Computed properties of La4S5O (Cm)

La4S5O was modelled from La2O3 (P-3m1) by replacing 83.3% of the O by S in an ordered pattern.

We optimised the atoms and lattice with plane-wave PBE in VASP, keeping the symmetry. For comparison we relaxed it with the machine-learned potential MACE-MPA-0.

Computing times, on virtual CPUs of a shared server
Method | k-points | One run
PBE (VASP) | 6×4×6 | 6.3 min on 2 CPUs
MACE-MPA-0 | n/a | under 1 s on 1 CPU
One run is the wall time to compute the 10-atom cell from scratch, at fixed geometry with those k-points, plus any analysis of its bands, orbitals and charges, which differs between methods.

The formation energy's elemental references include the S8 molecule.

The crystal is monoclinic (Cm). Its primitive cell in POSCAR format:
La4S5O
1.0
-4.2843 0 0
0 7.7893 0.1139
2.1422 -3.9979 -7.7766
S O La
5 1 4
Direct
0.3263 0.9866 0.6525
0.6856 0.0559 0.3713
0.1787 0.492 0.3574
0.9983 0.9678 0.9965
0.5034 0.5126 0.0069
0.8517 0.5167 0.7033
0.1315 0.7966 0.2631
0.5834 0.2438 0.1667
0.8718 0.2548 0.7437
0.3693 0.6732 0.7386

At 0 K, PBE finds no imaginary vibration at the zone centre.

Property | PBE | MACE-MPA-0
Band gap (eV) | 2.16 | n/a
Formation energy (eV/atom) | −2.379 | −2.399
Volume per atom (Å³) | 25.76 | 25.78
Mean static permittivity | 20.2 | n/a
Bulk modulus (GPa) | 62 | 59
Harmonic-mean electron mass (m_e) | 0.911 | n/a
Harmonic-mean hole mass (m_e) | 0.73 | n/a
Mean electronic permittivity | 6.24 | n/a
Shear modulus (GPa) | 24 | 21
Debye temperature from elasticity (K) | 253 | 241
Highest TO phonon at Γ (cm⁻¹) | 432 | 424

In PBE the gap is indirect; the valence edge is mainly S p; the conduction edge is mainly La d and La f.